HoKSe2 (R-3m)

This crystal was built from HoTlSe2 (R-3m) by replacing Tl by K.

How was it computed?
PBEsol: plane-wave DFT (our DFT code), gave the structure
HSE06: hybrid DFT (VASP), at the PBEsol geometry

Computing times, on virtual CPUs of a shared AMD EPYC server
Method | k-points | One run
PBEsol (our DFT code) | 10×10×10 | 1.7 min on 2 CPUs
r2SCAN (VASP) | 10×10×10 | not given
r2SCAN+SOC (VASP) | 10×10×10 | not given
HISS (our DFT code) | 6×6×6 | 2.1 min on 6 CPUs
HSE06 (VASP) | 6×6×6 | not given
One run is the wall time to compute the 4-atom cell from scratch, at fixed geometry with those k-points, plus any analysis of its bands, orbitals and charges, which differs between methods.

PBEsol: Without U the 4f levels lie too near the Fermi level. HSE06: An open 4f shell can settle in one of several states. Bulk HoKSe2 was computed with parallel spins. At its relaxed geometry under PBEsol, the lower of two antiparallel starts ends within 15 meV per magnetic atom, so the true order is left open.

Where are the atoms?
The crystal is trigonal (R-3m). Its primitive cell in JSON:
{"lattice_angstrom": [[-4.1487, 0.0, 0.0], [2.0743, -3.5929, 0.0], [2.0743, 1.1976, 7.5181]], "species": ["Se", "Se", "Ho", "K"], "fractional": [[0.4699, 0.2349, 0.7048], [0.5301, 0.7651, 0.2952], [0.0, 0.5, 0.5], [0.0, 0.0, 0.0]]}

What does the calculation predict?
Band gap (eV): PBEsol gives 0.12, HSE06 gives 2.70
Formation energy (eV/atom): PBEsol gives −1.690
Spin moment per atom (μB): PBEsol gives 1.00, HSE06 gives 1.00
Volume per atom (Å³): PBEsol gives 28.02

The PBEsol gap is so narrow that the bands may be crossed or inverted. The hybrid HSE06 in our DFT code has no result, as its electronic state failed the program's own checks.

What is known of its stability?
At 0 K, the machine-learned potential PET-OMat-S finds no imaginary vibration in a supercell of 16 atoms.